Tetragonal MoWRh6Al4 from first principles

This crystal was derived from WRh3Al2 (P4/mmm) by replacing 50% of the W by Mo in an ordered pattern.

Structure relaxed by r2SCAN in a DFT program. Relaxed separately: the hybrid HSE06, the machine-learned potential PET-OMat-S and the hybrid HSE12s.

Computing times, on virtual CPUs of a shared AMD EPYC server
Method | k-points | One run
r2SCAN | 8×8×8 | 1.8 min on 1 CPU
r2SCAN+SOC | 8×8×8 | 1.7 min on 2 CPUs
HSE06 | 8×8×8 | 50 s on 16 CPUs
HSE12s | 8×8×8 | 67 s on 16 CPUs
PET-OMat-S | n/a | under 1 s on 1 CPU
One run is the wall time to compute the 12-atom cell from scratch, at fixed geometry with those k-points, plus any analysis of its bands, orbitals and charges, which differs between methods.

HSE06 tends to make a metal's bands too wide and its moments too large, so a GGA is often nearer to measurement. HSE12s tends to make a metal's bands too wide and its moments too large, so a GGA is often nearer to measurement. HSE12s is a refit of the screened hybrid HSE06, with more exact exchange of half the range. The density of states is a broadened average over interpolated bands, and can be 20% or more from the value at the Fermi level itself.

data_MoWRh6Al4
_symmetry_space_group_name_H-M 'I4/mmm'
_symmetry_Int_Tables_number 139
_cell_length_a 4.054
_cell_length_b 4.054
_cell_length_c 19.902
_cell_angle_alpha 90
_cell_angle_beta 90
_cell_angle_gamma 90
loop_
_atom_site_label
_atom_site_fract_x
_atom_site_fract_y
_atom_site_fract_z
Al1 0 0 0.1716
Al2 0 0 0.3281
Rh1 0 0.5 0.25
Rh2 0 0.5 0.0938
Mo1 0 0 0
W1 0 0 0.5

Property | r2SCAN | HSE06 | PET-OMat-S | HSE12s
Formation energy (eV/atom) | −0.807 | −0.951 | −0.754 | n/a
Volume per atom (Å³) | 13.63 | 13.46 | 13.91 | 13.34
Bulk modulus (GPa) | 244 | n/a | 220 | n/a
Density of states within 0.4 eV of E_F (states/eV per atom) | 0.38 | 0.24 | n/a | 0.25
Shear modulus (GPa) | 140 | n/a | 124 | n/a
Debye temperature from elasticity (K) | 513 | n/a | 485 | n/a

It has no band gap in r2SCAN, and the states at the Fermi level are mainly Rh d and Mo d. It has none in HSE06 or HSE12s either.

At 0 K, PBEsol in a DFT program finds no imaginary vibration at the zone centre.